Relaxed structures: TlTaS3

A uniaxial stress strained TlTaS3 along [100]. Positive strain is tensile. The atoms and the rest of the lattice relaxed, so that the only stress is the imposed one.

TlTaS3 (Pnma), +0.75% uniaxial strain along [100], relaxed in r2SCAN (VASP):
{"group": "Pnma", "cell": {"a": 9.395, "b": 3.522, "c": 14.388}, "sites": [["S", "4c", 0.0199, 0.25, 0.4014], ["S", "4c", 0.1934, 0.25, 0.9994], ["S", "4c", 0.2462, 0.75, 0.2133], ["Ta", "4c", 0.161, 0.25, 0.5699], ["Tl", "4c", 0.024, 0.75, 0.8275]]}

TlTaS3 (Pnma), +0.75% uniaxial strain along [100], relaxed in PBEsol (GPAW):
{"group": "Pnma", "cell": {"a": 9.157, "b": 3.471, "c": 14.069}, "sites": [["S", "4c", 0.0244, 0.25, 0.4], ["S", "4c", 0.1866, 0.25, 0.9984], ["S", "4c", 0.2447, 0.75, 0.2173], ["Ta", "4c", 0.1614, 0.25, 0.5693], ["Tl", "4c", 0.0231, 0.75, 0.8272]]}

TlTaS3 (Pnma), +1.5% uniaxial strain along [100], relaxed in r2SCAN (VASP):
{"group": "Pnma", "cell": {"a": 9.465, "b": 3.52, "c": 14.323}, "sites": [["S", "4c", 0.0189, 0.25, 0.4011], ["S", "4c", 0.195, 0.25, 0.9988], ["S", "4c", 0.2471, 0.75, 0.214], ["Ta", "4c", 0.1608, 0.25, 0.5699], ["Tl", "4c", 0.0217, 0.75, 0.8272]]}

TlTaS3 (Pnma), +1.5% uniaxial strain along [100], relaxed in PBEsol (GPAW):
{"group": "Pnma", "cell": {"a": 9.225, "b": 3.469, "c": 14.01}, "sites": [["S", "4c", 0.0234, 0.25, 0.3999], ["S", "4c", 0.1882, 0.25, 0.9978], ["S", "4c", 0.2456, 0.75, 0.218], ["Ta", "4c", 0.1612, 0.25, 0.5694], ["Tl", "4c", 0.0209, 0.75, 0.8271]]}

TlTaS3 (Pnma), +2.25% uniaxial strain along [100], relaxed in r2SCAN (VASP):
{"group": "Pnma", "cell": {"a": 9.535, "b": 3.518, "c": 14.261}, "sites": [["S", "4c", 0.018, 0.25, 0.4008], ["S", "4c", 0.1966, 0.25, 0.9982], ["S", "4c", 0.248, 0.75, 0.2146], ["Ta", "4c", 0.1605, 0.25, 0.57], ["Tl", "4c", 0.0196, 0.75, 0.8271]]}

TlTaS3 (Pnma), +2.25% uniaxial strain along [100], relaxed in PBEsol (GPAW):
{"group": "Pnma", "cell": {"a": 9.293, "b": 3.467, "c": 13.953}, "sites": [["S", "4c", 0.0223, 0.25, 0.3997], ["S", "4c", 0.1898, 0.25, 0.9971], ["S", "4c", 0.2466, 0.75, 0.2186], ["Ta", "4c", 0.1611, 0.25, 0.5694], ["Tl", "4c", 0.0187, 0.75, 0.827]]}

TlTaS3 (Pnma), +2.25% uniaxial strain along [100], other dimensions held, relaxed in r2SCAN (VASP):
{"group": "Pnma", "cell": {"a": 9.535, "b": 3.525, "c": 14.459}, "sites": [["S", "4c", 0.0188, 0.25, 0.402], ["S", "4c", 0.1967, 0.25, 0.9997], ["S", "4c", 0.2497, 0.75, 0.2131], ["Ta", "4c", 0.1599, 0.25, 0.57], ["Tl", "4c", 0.017, 0.75, 0.8266]]}

TlTaS3 (Pnma), +2.25% uniaxial strain along [100], other dimensions held, relaxed in PBEsol (GPAW):
{"group": "Pnma", "cell": {"a": 9.293, "b": 3.474, "c": 14.132}, "sites": [["S", "4c", 0.0229, 0.25, 0.4009], ["S", "4c", 0.1898, 0.25, 0.9984], ["S", "4c", 0.2481, 0.75, 0.2171], ["Ta", "4c", 0.1607, 0.25, 0.5694], ["Tl", "4c", 0.0166, 0.75, 0.8265]]}
